Relaxed structures: Ga2Al2GeO8

One point defect at a time was put into Ga2Al2GeO8: O vacancy (site 4 of 8); Ga vacancy (4-fold site). The perfect cell has 26 atoms. Its lattice was held, and the atoms relaxed.

A neutral O vacancy (site 4 of 8) in Ga2Al2GeO8 (Cm), 26-atom cell, relaxed in PBEsol (Quantum ESPRESSO):
25
Lattice="0 -5.9287 0 5.97 -1.4822 0.0028 0.6907 1.4822 7.6431" pbc="T T T"
Ge 5.638 -4.691 0.215
O 4.824 -2.907 0.6
O 0.834 -2.937 1.68
O 0.735 0.039 1.68
Al 4.06 -5.819 2.126
Al 3.992 -2.875 2.177
O 3.058 -4.377 2.342
O 3.078 -1.365 2.283
Al 1.2 -4.406 2.75
Al 1.184 -1.452 2.737
O 5.285 -5.895 3.454
O 5.275 -2.937 3.455
O 1.411 -2.932 4.047
O 1.401 0.022 4.024
Ga 5.482 -4.437 4.844
Ga 5.488 -1.5 4.863
O 3.617 -4.431 5.302
O 3.619 -1.511 5.274
Ga 2.623 -0.013 5.446
Ga 2.562 -2.962 5.526
O 5.886 -5.94 6.006
O 5.913 -2.989 6.014
O 1.904 -0.08 7.11
O 1.737 -3.056 7.173
Ge 0.858 1.266 7.597

A neutral Ga vacancy (4-fold site) in Ga2Al2GeO8 (Cm), 26-atom cell, spin-polarized, relaxed in PBEsol (Quantum ESPRESSO):
25
Lattice="0 -5.9287 0 5.97 -1.4822 0.0028 0.6907 1.4822 7.6431" pbc="T T T"
Ge 5.923 -1.472 0.027
Ge 5.946 -4.423 0.061
O 4.825 -5.914 0.642
O 4.793 -2.95 0.625
O 0.862 -0.006 1.636
O 0.855 -2.944 1.675
Al 3.977 -5.916 2.216
Al 3.994 -2.949 2.2
O 3.059 -4.425 2.371
O 3.065 -1.475 2.398
Al 1.22 -4.437 2.768
Al 1.216 -1.468 2.782
O 5.3 -5.908 3.424
O 5.306 -2.977 3.424
O 1.364 0.022 3.964
O 1.396 -2.944 4.057
Ga 5.427 -4.453 4.802
Ga 5.588 -1.456 4.81
O 3.59 -4.546 5.266
O 3.79 -1.62 5.437
Ga 2.608 -3.019 5.47
O 5.897 -5.906 5.979
O 5.806 -2.963 6.015
O 1.74 -2.938 7.099
O 1.73 0.014 7.128
